Relaxed structures: WMo3Se2Te6

In WMo3Se2Te6, every Mo atom was replaced by Ti, V, Hf or Ta. Each began in the structure of WMo3Se2Te6, and the atoms and the lattice relaxed within its symmetry.

WHf3Se2Te6 (P3m1), held on the lattice of WMo3Se2Te6, relaxed in rev-vdW-DF2 (VASP):
{"group": "P3m1", "cell": {"a": 3.475, "c": 27.652}, "sites": [["Hf", "1a", 0, 0, 0.8671], ["Hf", "1c", "2/3", "1/3", 0.1286], ["Hf", "1c", "2/3", "1/3", 0.6217], ["Se", "1a", 0, 0, 0.5595], ["Se", "1a", 0, 0, 0.684], ["Te", "1a", 0, 0, 0.0548], ["Te", "1a", 0, 0, 0.2015], ["Te", "1c", "2/3", "1/3", 0.3162], ["Te", "1c", "2/3", "1/3", 0.4493], ["Te", "1c", "2/3", "1/3", 0.7936], ["Te", "1c", "2/3", "1/3", 0.941], ["W", "1a", 0, 0, 0.3826]]}
